Relaxed structures: ZrSn3C4

A uniaxial stress strained ZrSn3C4 along [001]. Positive strain is tensile. The atoms and the rest of the lattice relaxed, so that the only stress is the imposed one.

ZrSn3C4 (P-43m), +0.5% uniaxial strain along [001], relaxed in PBEsol:
{"group": "P-42m", "cell": {"a": 5.037, "c": 5.071}, "sites": [["C", "4n", 0.2508, 0.2508, 0.7506], ["Sn", "1a", 0, 0, 0], ["Sn", "2f", 0, 0.5, 0.5], ["Zr", "1d", 0.5, 0.5, 0]]}

ZrSn3C4 (P-43m), +1% uniaxial strain along [001], relaxed in PBEsol:
{"group": "P-42m", "cell": {"a": 5.028, "c": 5.097}, "sites": [["C", "4n", 0.251, 0.251, 0.7504], ["Sn", "1a", 0, 0, 0], ["Sn", "2f", 0, 0.5, 0.5], ["Zr", "1d", 0.5, 0.5, 0]]}

ZrSn3C4 (P-43m), +1.5% uniaxial strain along [001], relaxed in PBEsol:
{"group": "P-42m", "cell": {"a": 5.019, "c": 5.122}, "sites": [["C", "4n", 0.2511, 0.2511, 0.7503], ["Sn", "1a", 0, 0, 0], ["Sn", "2f", 0, 0.5, 0.5], ["Zr", "1d", 0.5, 0.5, 0]]}

ZrSn3C4 (P-43m), +1.5% uniaxial strain along [001], other dimensions held, relaxed in PBEsol:
{"group": "P-42m", "cell": {"a": 5.046, "c": 5.122}, "sites": [["C", "4n", 0.2512, 0.2512, 0.7506], ["Sn", "1a", 0, 0, 0], ["Sn", "2f", 0, 0.5, 0.5], ["Zr", "1d", 0.5, 0.5, 0]]}
